CaLa2Se4 (Fd-3m)

This crystal was derived from SrLu2O4 (Fd-3m) by replacing O by Se, then replacing Lu by La, then replacing Sr by Ca.

Our DFT code relaxed the cell in r2SCAN, with our DFT code's soft PAW datasets, plane waves to 500 eV, Gaussian smearing of 0.02 eV. That geometry also served for the hybrid HSE06 (VASP). A copy was also relaxed with PBEsol (our DFT code).

Computing times, on virtual CPUs of a shared Intel Xeon server
Method | k-points | One run
r2SCAN (our DFT code) | 4×4×4 | 2.3 min on 2 CPUs
PBEsol (our DFT code) | 4×4×4 | 2.2 min on 1 CPU
MN15 (VASP) | 2×2×2 | not given
HSE06 (VASP) | 2×2×2 | not given
One run is the wall time to compute the 14-atom cell from scratch, at fixed geometry with those k-points, plus any analysis of its bands, orbitals and charges, which differs between methods.

Property | r2SCAN | HSE06 | PBEsol
Band gap (eV) | 2.65 | 3.10 | 2.14
Formation energy (eV/atom) | −2.234 | n/a | −1.890
Volume per atom (Å³) | 34.49 | n/a | 33.33
Mean static permittivity | 12.3 | n/a | 13.4

In r2SCAN the gap is nearly direct; the valence edge is mainly Se p; the conduction edge is mainly La d. MN15 typically makes a semiconductor's gap 1.1 eV too wide. The hybrid MN15 in the program VASP disagrees on the band gap, giving 4.26 eV.

At 0 K, r2SCAN finds no imaginary vibration at the zone centre, though the machine-learned potential PET-MAD-S 1.6 finds a vibration that is very soft or unstable.

The crystal is cubic (Fd-3m). Its primitive cell in POSCAR format:
CaLa2Se4
1.0
0 6.2269 6.2269
6.2269 0 6.2269
6.2269 6.2269 0
Se Ca La
8 2 4
Direct
0.883 0.883 0.883
0.367 0.367 0.367
0.8989 0.367 0.367
0.3511 0.883 0.883
0.883 0.883 0.3511
0.367 0.367 0.8989
0.367 0.8989 0.367
0.883 0.3511 0.883
0.75 0.75 0.75
0.5 0.5 0.5
0.125 0.125 0.125
0.625 0.125 0.125
0.125 0.125 0.625
0.125 0.625 0.125